Relaxed structures: CoPt2Ni2

One point defect at a time was put into CoPt2Ni2: Co vacancy; Pt vacancy (next to 3 Ni and 9 Pt); O interstitial. The perfect cell has 35 atoms. Its lattice was held, and the atoms relaxed.

CoPt2Ni2 (R3m), spin-polarized, relaxed in r2SCAN:
{"group": "R3m", "cell": {"a": 2.653, "c": 31.882}, "sites": [["Co", "3a", 0, 0, 0.3942], ["Ni", "3a", 0, 0, 0.6057], ["Ni", "3a", 0, 0, 0.9999], ["Pt", "3a", 0, 0, 0.2061], ["Pt", "3a", 0, 0, 0.7942]]}

A neutral Co vacancy in CoPt2Ni2 (R3m), 35-atom cell, spin-polarized, relaxed in r2SCAN:
{"group": "R3", "cell": {"a": 7.018, "c": 31.882}, "sites": [["Co", "9b", 0.0503, 0.2354, 0.9179], ["Co", "9b", 0.1414, 0.701, 0.2509], ["Ni", "3a", 0, 0, 0.4624], ["Ni", "3a", 0, 0, 0.8575], ["Ni", "9b", 0.0421, 0.2356, 0.5233], ["Ni", "9b", 0.0478, 0.2336, 0.1304], ["Ni", "9b", 0.1401, 0.7152, 0.8581], ["Ni", "9b", 0.1425, 0.7148, 0.4632], ["Pt", "3a", 0, 0, 0.0634], ["Pt", "3a", 0, 0, 0.6524], ["Pt", "9b", 0.047, 0.238, 0.7307], ["Pt", "9b", 0.0477, 0.236, 0.3153], ["Pt", "9b", 0.1415, 0.7131, 0.6518], ["Pt", "9b", 0.1432, 0.7146, 0.0628]]}

A neutral Co vacancy in CoPt2Ni2 (R3m), 35-atom cell, spin-polarized, relaxed in PBEsol:
{"group": "R3", "cell": {"a": 6.979, "c": 31.458}, "sites": [["Co", "9b", 0.0389, 0.2239, 0.4891], ["Co", "9b", 0.1448, 0.7003, 0.8227], ["Ni", "3a", 0, 0, 0.0345], ["Ni", "3a", 0, 0, 0.4279], ["Ni", "9b", 0.039, 0.2384, 0.0955], ["Ni", "9b", 0.0475, 0.234, 0.7019], ["Ni", "9b", 0.1391, 0.7143, 0.035], ["Ni", "9b", 0.1402, 0.7142, 0.4304], ["Pt", "3a", 0, 0, 0.2243], ["Pt", "3a", 0, 0, 0.634], ["Pt", "9b", 0.0474, 0.2382, 0.3013], ["Pt", "9b", 0.0477, 0.236, 0.8866], ["Pt", "9b", 0.1409, 0.7125, 0.2232], ["Pt", "9b", 0.1436, 0.7146, 0.6333]]}

A neutral Pt vacancy (next to 3 Ni and 9 Pt) in CoPt2Ni2 (R3m), 35-atom cell, spin-polarized, relaxed in r2SCAN:
{"group": "R3", "cell": {"a": 7.018, "c": 31.882}, "sites": [["Co", "3a", 0, 0, 0.3942], ["Co", "9b", 0.0439, 0.2359, 0.0611], ["Co", "9b", 0.1306, 0.7083, 0.3946], ["Ni", "3a", 0, 0, 0.6051], ["Ni", "3a", 0, 0, 0.9996], ["Ni", "9b", 0.046, 0.2309, 0.2713], ["Ni", "9b", 0.0513, 0.2398, 0.6667], ["Ni", "9b", 0.1415, 0.711, 0.9994], ["Ni", "9b", 0.1415, 0.712, 0.6047], ["Pt", "3a", 0, 0, 0.7937], ["Pt", "9b", 0.047, 0.2382, 0.4616], ["Pt", "9b", 0.0536, 0.2469, 0.8725], ["Pt", "9b", 0.1406, 0.7199, 0.2063], ["Pt", "9b", 0.1441, 0.7144, 0.796]]}

A neutral Pt vacancy (next to 3 Ni and 9 Pt) in CoPt2Ni2 (R3m), 35-atom cell, spin-polarized, relaxed in PBEsol:
{"group": "R3", "cell": {"a": 6.979, "c": 31.458}, "sites": [["Co", "3a", 0, 0, 0.3943], ["Co", "9b", 0.0471, 0.2362, 0.0611], ["Co", "9b", 0.1416, 0.7125, 0.3942], ["Ni", "3a", 0, 0, 0], ["Ni", "3a", 0, 0, 0.605], ["Ni", "9b", 0.0466, 0.2381, 0.6667], ["Ni", "9b", 0.0482, 0.2334, 0.2713], ["Ni", "9b", 0.1404, 0.7121, 0.6051], ["Ni", "9b", 0.1437, 0.7143, 0.0001], ["Pt", "3a", 0, 0, 0.7951], ["Pt", "9b", 0.0469, 0.2382, 0.4618], ["Pt", "9b", 0.0535, 0.2466, 0.8721], ["Pt", "9b", 0.1404, 0.72, 0.2052], ["Pt", "9b", 0.1439, 0.7143, 0.7957]]}

A neutral O interstitial in CoPt2Ni2 (R3m), 35-atom cell, spin-polarized, relaxed in r2SCAN:
{"group": "R3", "cell": {"a": 7.018, "c": 31.882}, "sites": [["Co", "3a", 0, 0, 0.2441], ["Co", "9b", 0.0353, 0.219, 0.9171], ["Co", "9b", 0.143, 0.691, 0.2501], ["Ni", "3a", 0, 0, 0.4686], ["Ni", "3a", 0, 0, 0.8569], ["Ni", "9b", 0.0373, 0.227, 0.1311], ["Ni", "9b", 0.0407, 0.2495, 0.524], ["Ni", "9b", 0.1272, 0.7091, 0.8569], ["Ni", "9b", 0.1505, 0.713, 0.464], ["O", "3a", 0, 0, 0.3568], ["Pt", "3a", 0, 0, 0.0629], ["Pt", "3a", 0, 0, 0.6527], ["Pt", "9b", 0.0461, 0.2383, 0.7298], ["Pt", "9b", 0.0497, 0.2428, 0.3086], ["Pt", "9b", 0.1396, 0.7157, 0.0711], ["Pt", "9b", 0.1405, 0.7117, 0.6522]]}

A neutral O interstitial in CoPt2Ni2 (R3m), 35-atom cell, spin-polarized, relaxed in PBEsol:
{"group": "R3", "cell": {"a": 6.979, "c": 31.458}, "sites": [["Co", "3a", 0, 0, 0.8169], ["Co", "9b", 0.0441, 0.2249, 0.4882], ["Co", "9b", 0.143, 0.6967, 0.8211], ["Ni", "3a", 0, 0, 0.0403], ["Ni", "3a", 0, 0, 0.4284], ["Ni", "9b", 0.032, 0.2235, 0.7026], ["Ni", "9b", 0.0403, 0.2483, 0.0957], ["Ni", "9b", 0.1274, 0.7106, 0.4287], ["Ni", "9b", 0.1534, 0.7157, 0.0356], ["O", "3a", 0, 0, 0.9298], ["Pt", "3a", 0, 0, 0.2233], ["Pt", "3a", 0, 0, 0.6332], ["Pt", "9b", 0.0444, 0.2379, 0.2994], ["Pt", "9b", 0.0495, 0.2435, 0.8815], ["Pt", "9b", 0.1379, 0.7163, 0.6425], ["Pt", "9b", 0.14, 0.7112, 0.2236]]}
